Relaxed structures: SnSiO4

The Sn and Si atoms of SnSiO4 were arranged in different patterns on the sites that they share. All patterns used one cell of 24 atoms with 8 of these sites, and the atoms and the lattice relaxed.

SnSiO4 (P312), P312 order with 88% unlike pairs, unstable to distortion according to a learned potential, relaxed in PBEsol (VASP):
{"group": "P312", "cell": {"a": 5.322, "c": 18.851}, "sites": [["O", "1e", "2/3", "1/3", 0], ["O", "1f", "2/3", "1/3", 0.5], ["O", "2h", "1/3", "2/3", 0.2503], ["O", "6l", 0.0348, 0.3883, 0.1353], ["O", "6l", 0.3889, 0.0348, 0.6148], ["Si", "2h", "1/3", "2/3", 0.1646], ["Si", "2i", "2/3", "1/3", 0.4143], ["Sn", "2h", "1/3", "2/3", 0.3515], ["Sn", "2i", "2/3", "1/3", 0.1014]]}

SnSiO4 (P312), P312 order with 88% unlike pairs, unstable to distortion according to a learned potential, relaxed in r2SCAN (VASP):
{"group": "P312", "cell": {"a": 5.326, "c": 18.823}, "sites": [["O", "1e", "2/3", "1/3", 0], ["O", "1f", "2/3", "1/3", 0.5], ["O", "2h", "1/3", "2/3", 0.2503], ["O", "6l", 0.0349, 0.3929, 0.1357], ["O", "6l", 0.3934, 0.0349, 0.6144], ["Si", "2h", "1/3", "2/3", 0.1649], ["Si", "2i", "2/3", "1/3", 0.4146], ["Sn", "2h", "1/3", "2/3", 0.3517], ["Sn", "2i", "2/3", "1/3", 0.1015]]}

SnSiO4 (P321), unstable to distortion according to a learned potential, relaxed in HSE06 (VASP):
{"group": "P321", "cell": {"a": 5.322, "c": 18.944}, "sites": [["O", "2d", "1/3", "2/3", 0.3887], ["O", "2d", "1/3", "2/3", 0.8595], ["O", "3e", 0, 0.6676, 0], ["O", "3f", 0, 0.4996, 0.5], ["O", "6g", 0.0339, 0.3959, 0.2751], ["Si", "2d", "1/3", "2/3", 0.3039], ["Si", "2d", "1/3", "2/3", 0.4732], ["Sn", "2d", "1/3", "2/3", 0.7589], ["Sn", "2d", "1/3", "2/3", 0.9602]]}

SnSiO4 (P321), unstable to distortion according to a learned potential, relaxed in PBEsol (VASP):
{"group": "P321", "cell": {"a": 5.316, "c": 19.01}, "sites": [["O", "2d", "1/3", "2/3", 0.3879], ["O", "2d", "1/3", "2/3", 0.86], ["O", "3e", 0, 0.6776, 0], ["O", "3f", 0, 0.4985, 0.5], ["O", "6g", 0.0349, 0.3877, 0.2742], ["Si", "2d", "1/3", "2/3", 0.303], ["Si", "2d", "1/3", "2/3", 0.4727], ["Sn", "2d", "1/3", "2/3", 0.7593], ["Sn", "2d", "1/3", "2/3", 0.9608]]}

SnSiO4 (P321), unstable to distortion according to a learned potential, relaxed in r2SCAN (VASP):
{"group": "P321", "cell": {"a": 5.306, "c": 18.999}, "sites": [["O", "2d", "1/3", "2/3", 0.3886], ["O", "2d", "1/3", "2/3", 0.8594], ["O", "3e", 0, 0.6743, 0], ["O", "3f", 0, 0.4982, 0.5], ["O", "6g", 0.0351, 0.3905, 0.2752], ["Si", "2d", "1/3", "2/3", 0.304], ["Si", "2d", "1/3", "2/3", 0.473], ["Sn", "2d", "1/3", "2/3", 0.7588], ["Sn", "2d", "1/3", "2/3", 0.9602]]}

SnSiO4 (P312), P312 order with 12% unlike pairs, unstable to distortion according to a learned potential, relaxed in HSE06 (VASP):
{"group": "P312", "cell": {"a": 5.304, "c": 19.123}, "sites": [["O", "1c", "1/3", "2/3", 0], ["O", "1d", "1/3", "2/3", 0.5], ["O", "2i", "2/3", "1/3", 0.2786], ["O", "6l", 0, 0.3313, 0.8604], ["O", "6l", 0, 0.4999, 0.3895], ["Si", "2h", "1/3", "2/3", 0.4163], ["Si", "2i", "2/3", "1/3", 0.3625], ["Sn", "2h", "1/3", "2/3", 0.0998], ["Sn", "2i", "2/3", "1/3", 0.1791]]}

SnSiO4 (P312), P312 order with 12% unlike pairs, unstable to distortion according to a learned potential, relaxed in PBEsol (VASP):
{"group": "P312", "cell": {"a": 5.315, "c": 19.171}, "sites": [["O", "1c", "1/3", "2/3", 0], ["O", "1d", "1/3", "2/3", 0.5], ["O", "2i", "2/3", "1/3", 0.2774], ["O", "6l", 0, 0.4998, 0.3889], ["O", "6l", 0.0001, 0.3224, 0.861], ["Si", "2h", "1/3", "2/3", 0.416], ["Si", "2i", "2/3", "1/3", 0.3615], ["Sn", "2h", "1/3", "2/3", 0.1], ["Sn", "2i", "2/3", "1/3", 0.1776]]}

SnSiO4 (P312), P312 order with 12% unlike pairs, unstable to distortion according to a learned potential, relaxed in r2SCAN (VASP):
{"group": "P312", "cell": {"a": 5.299, "c": 19.171}, "sites": [["O", "1c", "1/3", "2/3", 0], ["O", "1d", "1/3", "2/3", 0.5], ["O", "2i", "2/3", "1/3", 0.2786], ["O", "6l", 0, 0.4998, 0.3895], ["O", "6l", 0.0001, 0.3255, 0.8604], ["Si", "2h", "1/3", "2/3", 0.4164], ["Si", "2i", "2/3", "1/3", 0.3624], ["Sn", "2h", "1/3", "2/3", 0.1], ["Sn", "2i", "2/3", "1/3", 0.1789]]}
